Relaxed structures: Hf3Zn2

Films of Hf3Zn2 were cut with (110) or (101) faces. Each has the bulk's composition, and bare surfaces. Indices refer to the conventional cell of the ordered crystal (P4/mmm). On the cubic axes of the simpler crystal in which Zn and Hf aren't told apart, (110) is of the type {110} and (101) is of the type {510}. The in-plane lattice was held at the bulk's, and all atoms relaxed.

The (101) surface of Hf3Zn2 (P4/mmm), 9.5 Å film, relaxed in r2SCAN:
30
Lattice="17.9263 0 0 0 3.2522 0 0 0 21.9092" pbc="T T F"
Zn 1.448 1.626 6.304
Hf 10.884 0 6.767
Zn 4.646 1.626 7.048
Hf 13.992 0 7.265
Hf 17.408 0 7.622
Hf 8.52 1.626 7.877
Hf 2.658 0 8.179
Zn 12.194 1.626 8.654
Hf 6.009 0 8.96
Zn 15.493 1.626 8.952
Zn 0.716 1.626 9.533
Hf 10.178 0 9.818
Zn 3.911 1.626 10.212
Hf 13.61 0 10.442
Hf 16.754 0 10.955
Hf 7.791 1.626 10.955
Hf 1.973 0 11.468
Zn 11.672 1.626 11.698
Hf 5.405 0 12.091
Zn 14.867 1.626 12.376
Hf 9.573 0 12.949
Zn 0.089 1.626 12.957
Zn 3.388 1.626 13.255
Hf 12.924 0 13.731
Hf 7.062 1.626 14.032
Hf 16.101 0 14.287
Hf 1.59 0 14.644
Zn 10.937 1.626 14.862
Hf 4.698 0 15.142
Zn 14.135 1.626 15.605

The (101) surface of Hf3Zn2 (P4/mmm), 9.5 Å film, relaxed in PBEsol:
30
Lattice="17.8238 0 0 0 3.2223 0 0 0 21.9092" pbc="T T F"
Zn 1.447 1.611 6.293
Hf 10.857 0 6.846
Zn 4.625 1.611 7.088
Hf 13.921 0 7.313
Hf 17.293 0 7.568
Hf 8.489 1.611 7.925
Hf 2.625 0 8.196
Zn 12.146 1.611 8.733
Hf 5.999 0 8.983
Zn 15.439 1.611 8.962
Zn 0.654 1.611 9.487
Hf 10.122 0 9.856
Zn 3.88 1.611 10.206
Hf 13.573 0 10.484
Hf 16.659 0 10.955
Hf 7.747 1.611 10.955
Hf 1.92 0 11.425
Zn 11.613 1.611 11.703
Hf 5.371 0 12.054
Zn 14.839 1.611 12.422
Hf 9.494 0 12.926
Zn 0.055 1.611 12.947
Zn 3.348 1.611 13.176
Hf 12.868 0 13.713
Hf 7.004 1.611 13.984
Hf 16.024 0 14.341
Hf 1.572 0 14.596
Zn 10.869 1.611 14.822
Hf 4.636 0 15.063
Zn 14.047 1.611 15.616
